Orthorhombic EuLa3Pt2Al14 from first principles

The starting structure is that of La2NiAl7 (Imm2), with the La on one of its sites replaced by Eu, and Ni replaced by Pt.

Method
VASP relaxed the atoms and the lattice in PBE+U, with PBE PAW potentials (Al, La, Eu, Pt), a 520 eV cutoff, Gaussian smearing of 0.1 eV, U = 6 eV on Eu f and 4×4×4 k-points along the computed cell's own vectors. The spins are collinear and spin–orbit coupling is left out, so no moment has an orbital part. An atom's moment is the part within a sphere round it, so the atoms' moments needn't add up to the cell's.

Computing times, on virtual CPUs of a shared Intel Xeon server
Method | k-points | Work | Runs | Total CPU time
PBE+U (VASP) | 4×4×4 | 1 cell of 20 atoms, relaxed | 2 | 1.8 h
A total includes any relaxation, mostly from another method's geometry, and further runs for band edges, spin states, other properties or references, whose cells and meshes can differ.

The PBE+U formation energy is against the pure elements, each relaxed by the same method, and has no fitted corrections. In a test on known compounds, such values lay typically 0.05 eV per atom from measured enthalpies, and over 0.18 in one case of ten. It doesn't show whether the crystal is stable against other compounds.

Structure
The crystal is orthorhombic, Imm2 (No. 44), with a = 6.185 Å, b = 6.193 Å, c = 21.879 Å. These and the sites are of the conventional cell, and the computed one has 20 atoms.

Element | Site | Position | Spin moment in PBE+U (μB)
Al | 2a | 0, 0, 0.7986 | 0.00
Al | 2a | 0, 0, 0.1897 | 0.00
Al | 8e | 0.2515, 0.2631, 0.1262 | 0.00
Al | 8e | 0.2603, 0.2482, 0.3759 | 0.00
Al | 2a | 0, 0, 0.3069 | 0.00
Al | 2b | 0, 1/2, 0.4401 | 0.00
Al | 2b | 0, 1/2, 0.0475 | 0.00
Al | 2b | 1/2, 0, 0.0579 | 0.00
La | 2a | 0, 0, 0.5038 | 0.00
La | 2b | 1/2, 0, 0.2536 | 0.00
La | 2b | 0, 1/2, 0.2536 | 0.00
Eu | 2a | 0, 0, 0.0037 | 6.71
Pt | 2a | 0, 0, 0.6864 | 0.00
Pt | 2b | 1/2, 0, 0.4349 | 0.00

Results
Net spin moment of the 20-atom cell: PBE+U gives 7.06 μB
Formation energy: PBE+U gives −0.601 eV/atom
Volume: PBE+U gives 20.95 Å³ per atom

In PBE+U the state given has parallel spins, and no gap or one of under 0.1 eV. Its spins started with sizes of 7 μB on Eu. The crystal was relaxed from a start with parallel spins. No other order was tried, so the true one is left open. The relaxation kept the symmetry of the atoms and their starting spins. Any distortions of under 0.02 Å were then averaged out.